Relaxed structures: La2MnIr2

In La2MnIr2, every La atom was replaced by Ce, Pr, Nd or Sm. Each began in the structure of La2MnIr2, and the atoms and the lattice relaxed within its symmetry.

Nd2MnIr2 (C2/m), held on the lattice of La2MnIr2, spin-polarized, relaxed in PBEsol:
{"group": "C2/m", "cell": {"a": 7.105, "b": 8.807, "c": 7.075, "beta": 107.53}, "sites": [["Ir", "4i", 0.1218, 0.5, 0.8797], ["Ir", "4i", 0.1237, 0, 0.3792], ["Mn", "2a", 0, 0, 0], ["Mn", "2d", 0, 0.5, 0.5], ["Nd", "8j", 0.2422, 0.1983, 0.753]]}
